Relaxed structures: ScTaO4

The crystal structure of ScTaO4 at 10 GPa was changed from P-4m2 to P2/c or C2/c. The composition was held, and the atoms and the lattice relaxed at 10 GPa within each structure's symmetry.

ScTaO4 (P-4m2), at 10 GPa, relaxed in LDA (VASP):
{"group": "P-4m2", "cell": {"a": 3.425, "c": 4.975}, "sites": [["O", "2g", 0, 0.5, 0.281], ["O", "2g", 0, 0.5, 0.804], ["Sc", "1c", 0.5, 0.5, 0.5], ["Ta", "1a", 0, 0, 0]]}

ScTaO4 (P2/c), at 10 GPa, relaxed in LDA (VASP):
{"group": "P2/c", "cell": {"a": 4.772, "b": 5.417, "c": 4.962, "beta": 91.94}, "sites": [["O", "4g", 0.2378, 0.0952, 0.583], ["O", "4g", 0.2738, 0.4076, 0.0513], ["Sc", "2e", 0, 0.1947, 0.25], ["Ta", "2f", 0.5, 0.3075, 0.75]]}

ScTaO4 (C2/c), at 10 GPa, relaxed in LDA (VASP):
{"group": "C2/c", "cell": {"a": 6.892, "b": 9.986, "c": 4.875, "beta": 134.97}, "sites": [["O", "8f", 0.2218, 0.2253, 0.7241], ["O", "8f", 0.2476, 0.0247, 0.2199], ["Sc", "4e", 0, 0.3749, 0.25], ["Ta", "4e", 0, 0.1248, 0.75]]}
